Relaxed structures: Mg4H2O5

One point defect at a time was put into Mg4H2O5: O vacancy (site 2 of 3); O vacancy (site 3 of 3). The perfect cell has 44 atoms. Its lattice was held, and the atoms relaxed.

A neutral O vacancy (site 2 of 3) in Mg4H2O5 (P-3m1), 44-atom cell, relaxed in PBE+D3(BJ) (VASP):
{"group": "P3m1", "cell": {"a": 6.042, "c": 11.894}, "sites": [["H", "1a", 0, 0, 0.3964], ["H", "1c", "2/3", "1/3", 0.5272], ["H", "3d", 0.0239, 0.5119, 0.4777], ["H", "3d", 0.1354, 0.2708, 0.5276], ["Mg", "1a", 0, 0, 0.103], ["Mg", "1b", "1/3", "2/3", 0.3071], ["Mg", "1b", "1/3", "2/3", 0.6903], ["Mg", "1c", "2/3", "1/3", 0.8998], ["Mg", "3d", 0.167, 0.334, 0.8996], ["Mg", "3d", 0.3332, 0.1666, 0.6969], ["Mg", "3d", 0.3344, 0.1672, 0.3075], ["Mg", "3d", 0.5003, 0.0006, 0.103], ["O", "1a", 0, 0, 0.8008], ["O", "1b", "1/3", "2/3", 0.003], ["O", "1c", "2/3", "1/3", 0.2057], ["O", "1c", "2/3", "1/3", 0.6088], ["O", "3d", 0.0004, 0.5002, 0.3966], ["O", "3d", 0.0016, 0.5008, 0.7982], ["O", "3d", 0.1644, 0.3287, 0.6054], ["O", "3d", 0.1658, 0.3316, 0.2062], ["O", "3d", 0.3339, 0.167, 0.0023]]}

A neutral O vacancy (site 3 of 3) in Mg4H2O5 (P-3m1), 44-atom cell, relaxed in PBE+D3(BJ) (VASP):
{"group": "P-3m1", "cell": {"a": 6.042, "c": 11.894}, "sites": [["H", "2d", "1/3", "2/3", 0.5225], ["H", "6i", 0.1665, 0.3331, 0.477], ["Mg", "2c", 0, 0, 0.3057], ["Mg", "2d", "1/3", "2/3", 0.8986], ["Mg", "6i", 0.0002, 0.5001, 0.6936], ["Mg", "6i", 0.1673, 0.3346, 0.1022], ["O", "2d", "1/3", "2/3", 0.2038], ["O", "2d", "1/3", "2/3", 0.6041], ["O", "3e", 0, 0.5, 0], ["O", "6i", 0.1666, 0.3332, 0.3954], ["O", "6i", 0.167, 0.3341, 0.7958]]}
